LuScS2O6ClF (Pm)

This crystal was modelled from ScSeO3F (P-1) by replacing 50% of the F by Cl in an ordered pattern, then replacing Se by S, then replacing 50% of the Sc by Lu in an ordered pattern.

r2SCAN: meta-GGA DFT, gave the structure
HSE06: hybrid DFT, at the r2SCAN geometry
PBEsol: plane-wave DFT, relaxed for itself

Computing times, on virtual CPUs of a shared Intel Xeon server
Method | k-points | One run
r2SCAN | 6×5×4 | 2.3 min on 2 CPUs
PBEsol | 6×5×4 | 3.9 min on 1 CPU
r2SCAN (second run) | 6×5×4 | 4.3 min on 1 CPU
HSE06 | 3×3×2 | 3.5 min on 1 CPU
DD-r2SCANH | 3×3×2 | 5.9 min on 1 CPU
One run is the wall time to compute the 12-atom cell from scratch, at fixed geometry with those k-points, plus any analysis of its bands, orbitals and charges, which differs between methods. One run of DD-r2SCANH leaves out the run for its permittivity.

The formation energy's elemental references include the S8 molecule.

data_LuScS2O6ClF
_symmetry_space_group_name_H-M 'Pm'
_symmetry_Int_Tables_number 6
_cell_length_a 4.79
_cell_length_b 6.65
_cell_length_c 6.169
_cell_angle_alpha 90
_cell_angle_beta 95.9
_cell_angle_gamma 90
loop_
_atom_site_label
_atom_site_fract_x
_atom_site_fract_y
_atom_site_fract_z
O1 0.954 0.3252 0.8144
O2 0.0357 0.1708 0.1835
O3 0.0613 0.5 0.4867
O4 0.9377 0 0.5194
Cl1 0.4692 0 0.8675
F1 0.5142 0.5 0.1335
Lu1 0.0789 0.5 0.1335
Sc1 0.9667 0 0.8638
S1 0.1376 0 0.3462
S2 0.8549 0.5 0.6536

Band gap (eV): r2SCAN gives 3.67, HSE06 gives 4.92, PBEsol gives 3.35
Formation energy (eV/atom): r2SCAN gives −2.447, PBEsol gives −2.326
Volume per atom (Å³): r2SCAN gives 16.29, PBEsol gives 16.21
Mean static permittivity: r2SCAN gives 9.6, PBEsol gives 9.9

In r2SCAN the gap is indirect; the conduction edge is mainly Sc d. The hybrid DD-r2SCANH in a DFT program disagrees on the band gap, giving 6.77 eV.

At 0 K, r2SCAN finds no imaginary vibration at the zone centre, though the machine-learned potential SevenNet-0 finds it unstable, with imaginary vibration at the zone centre (down to 29i cm⁻¹).